Relaxed structures: MgSe

Superlattices of MgSe and MgS were built with (001) interfaces. Each has n planes of Se and then n of S, and n was varied. Each stands free: its atoms and lattice relaxed, so the two kinds of layer share one in-plane lattice. The two pure crystals are given unstrained, in the same structure.

MgSe (Fm-3m), relaxed in r2SCAN+D4 (VASP):
{"group": "Fm-3m", "cell": {"a": 5.442}, "sites": [["Mg", "4a", 0, 0, 0], ["Se", "4b", 0, 0, 0.5]]}

Mg2SeS (P4/mmm), 1 + 1 superlattice, relaxed in r2SCAN (VASP):
{"group": "P4/mmm", "cell": {"a": 3.773, "c": 5.33}, "sites": [["Mg", "1a", 0, 0, 0], ["Mg", "1d", 0.5, 0.5, 0.5], ["S", "1c", 0.5, 0.5, 0], ["Se", "1b", 0, 0, 0.5]]}

Mg2SeS (P4/mmm), 1 + 1 superlattice, relaxed in PBEsol (VASP):
{"group": "P4/mmm", "cell": {"a": 3.762, "c": 5.315}, "sites": [["Mg", "1a", 0, 0, 0], ["Mg", "1d", 0.5, 0.5, 0.5], ["S", "1c", 0.5, 0.5, 0], ["Se", "1b", 0, 0, 0.5]]}

Mg2SeS (P4/mmm), 1 + 1 superlattice, relaxed in MS-PBEl (VASP):
{"group": "P4/mmm", "cell": {"a": 3.8, "c": 5.368}, "sites": [["Mg", "1a", 0, 0, 0], ["Mg", "1d", 0.5, 0.5, 0.5], ["S", "1c", 0.5, 0.5, 0], ["Se", "1b", 0, 0, 0.5]]}

Mg2SeS (P4/mmm), 1 + 1 superlattice, relaxed in r2SCAN+D4 (VASP):
{"group": "P4/mmm", "cell": {"a": 3.758, "c": 5.31}, "sites": [["Mg", "1a", 0, 0, 0], ["Mg", "1d", 0.5, 0.5, 0.5], ["S", "1c", 0.5, 0.5, 0], ["Se", "1b", 0, 0, 0.5]]}

Mg2SeS (P4/nmm), 2 + 2 superlattice, relaxed in r2SCAN (VASP):
{"group": "P4/nmm", "origin": 2, "cell": {"a": 3.775, "c": 10.655}, "sites": [["Mg", "2c", 0.25, 0.25, 0.382], ["Mg", "2c", 0.25, 0.25, 0.8654], ["S", "2c", 0.25, 0.25, 0.6211], ["Se", "2c", 0.25, 0.25, 0.1282]]}

Mg2SeS (P4/nmm), 2 + 2 superlattice, relaxed in PBEsol (VASP):
{"group": "P4/nmm", "origin": 2, "cell": {"a": 3.765, "c": 10.62}, "sites": [["Mg", "2c", 0.25, 0.25, 0.3818], ["Mg", "2c", 0.25, 0.25, 0.8655], ["S", "2c", 0.25, 0.25, 0.6214], ["Se", "2c", 0.25, 0.25, 0.1276]]}

Mg2SeS (P4/nmm), 2 + 2 superlattice, relaxed in MS-PBEl (VASP):
{"group": "P4/nmm", "origin": 2, "cell": {"a": 3.802, "c": 10.728}, "sites": [["Mg", "2c", 0.25, 0.25, 0.3821], ["Mg", "2c", 0.25, 0.25, 0.8652], ["S", "2c", 0.25, 0.25, 0.621], ["Se", "2c", 0.25, 0.25, 0.1282]]}

Mg2SeS (P4/nmm), 2 + 2 superlattice, relaxed in r2SCAN+D4 (VASP):
{"group": "P4/nmm", "origin": 2, "cell": {"a": 3.761, "c": 10.611}, "sites": [["Mg", "2c", 0.25, 0.25, 0.3818], ["Mg", "2c", 0.25, 0.25, 0.866], ["S", "2c", 0.25, 0.25, 0.6214], ["Se", "2c", 0.25, 0.25, 0.128]]}

Mg2SeS (P4/mmm), 3 + 3 superlattice, relaxed in r2SCAN (VASP):
{"group": "P4/mmm", "cell": {"a": 3.775, "c": 15.981}, "sites": [["Mg", "1a", 0, 0, 0], ["Mg", "1d", 0.5, 0.5, 0.5], ["Mg", "2g", 0, 0, 0.3411], ["Mg", "2h", 0.5, 0.5, 0.1756], ["S", "1b", 0, 0, 0.5], ["S", "2h", 0.5, 0.5, 0.3394], ["Se", "1c", 0.5, 0.5, 0], ["Se", "2g", 0, 0, 0.1725]]}

Mg2SeS (P4/mmm), 3 + 3 superlattice, relaxed in PBEsol (VASP):
{"group": "P4/mmm", "cell": {"a": 3.765, "c": 15.93}, "sites": [["Mg", "1a", 0, 0, 0], ["Mg", "1d", 0.5, 0.5, 0.5], ["Mg", "2g", 0, 0, 0.3409], ["Mg", "2h", 0.5, 0.5, 0.1754], ["S", "1b", 0, 0, 0.5], ["S", "2h", 0.5, 0.5, 0.3391], ["Se", "1c", 0.5, 0.5, 0], ["Se", "2g", 0, 0, 0.1721]]}

Mg2SeS (P4/mmm), 3 + 3 superlattice, relaxed in MS-PBEl (VASP):
{"group": "P4/mmm", "cell": {"a": 3.802, "c": 16.089}, "sites": [["Mg", "1a", 0, 0, 0], ["Mg", "1d", 0.5, 0.5, 0.5], ["Mg", "2g", 0, 0, 0.3412], ["Mg", "2h", 0.5, 0.5, 0.1757], ["S", "1b", 0, 0, 0.5], ["S", "2h", 0.5, 0.5, 0.3394], ["Se", "1c", 0.5, 0.5, 0], ["Se", "2g", 0, 0, 0.1725]]}

Mg2SeS (P4/mmm), 3 + 3 superlattice, relaxed in r2SCAN+D4 (VASP):
{"group": "P4/mmm", "cell": {"a": 3.761, "c": 15.919}, "sites": [["Mg", "1a", 0, 0, 0], ["Mg", "1d", 0.5, 0.5, 0.5], ["Mg", "2g", 0, 0, 0.341], ["Mg", "2h", 0.5, 0.5, 0.1754], ["S", "1b", 0, 0, 0.5], ["S", "2h", 0.5, 0.5, 0.3393], ["Se", "1c", 0.5, 0.5, 0], ["Se", "2g", 0, 0, 0.1724]]}

Mg2SeS (P4/nmm), 4 + 4 superlattice, relaxed in r2SCAN (VASP):
{"group": "P4/nmm", "origin": 2, "cell": {"a": 3.775, "c": 21.306}, "sites": [["Mg", "2c", 0.25, 0.25, 0.064], ["Mg", "2c", 0.25, 0.25, 0.3209], ["Mg", "2c", 0.25, 0.25, 0.5604], ["Mg", "2c", 0.25, 0.25, 0.803], ["S", "2c", 0.25, 0.25, 0.4402], ["S", "2c", 0.25, 0.25, 0.6805], ["Se", "2c", 0.25, 0.25, 0.1943], ["Se", "2c", 0.25, 0.25, 0.9346]]}

Mg2SeS (P4/nmm), 4 + 4 superlattice, relaxed in PBEsol (VASP):
{"group": "P4/nmm", "origin": 2, "cell": {"a": 3.765, "c": 21.239}, "sites": [["Mg", "2c", 0.25, 0.25, 0.0638], ["Mg", "2c", 0.25, 0.25, 0.3207], ["Mg", "2c", 0.25, 0.25, 0.5605], ["Mg", "2c", 0.25, 0.25, 0.8032], ["S", "2c", 0.25, 0.25, 0.4402], ["S", "2c", 0.25, 0.25, 0.6808], ["Se", "2c", 0.25, 0.25, 0.1938], ["Se", "2c", 0.25, 0.25, 0.9345]]}

Mg2SeS (P4/nmm), 4 + 4 superlattice, relaxed in MS-PBEl (VASP):
{"group": "P4/nmm", "origin": 2, "cell": {"a": 3.803, "c": 21.452}, "sites": [["Mg", "2c", 0.25, 0.25, 0.064], ["Mg", "2c", 0.25, 0.25, 0.321], ["Mg", "2c", 0.25, 0.25, 0.5604], ["Mg", "2c", 0.25, 0.25, 0.8029], ["S", "2c", 0.25, 0.25, 0.4403], ["S", "2c", 0.25, 0.25, 0.6804], ["Se", "2c", 0.25, 0.25, 0.1943], ["Se", "2c", 0.25, 0.25, 0.9345]]}

Mg2SeS (P4/nmm), 4 + 4 superlattice, relaxed in r2SCAN+D4 (VASP):
{"group": "P4/nmm", "origin": 2, "cell": {"a": 3.761, "c": 21.221}, "sites": [["Mg", "2c", 0.25, 0.25, 0.0641], ["Mg", "2c", 0.25, 0.25, 0.3207], ["Mg", "2c", 0.25, 0.25, 0.5604], ["Mg", "2c", 0.25, 0.25, 0.8034], ["S", "2c", 0.25, 0.25, 0.4402], ["S", "2c", 0.25, 0.25, 0.6807], ["Se", "2c", 0.25, 0.25, 0.194], ["Se", "2c", 0.25, 0.25, 0.9347]]}

MgS (Fm-3m), relaxed in MS-PBEl (VASP):
{"group": "Fm-3m", "cell": {"a": 5.23}, "sites": [["Mg", "4a", 0, 0, 0], ["S", "4b", 0, 0, 0.5]]}

MgS (Fm-3m), relaxed in r2SCAN+D4 (VASP):
{"group": "Fm-3m", "cell": {"a": 5.174}, "sites": [["Mg", "4a", 0, 0, 0], ["S", "4b", 0, 0, 0.5]]}
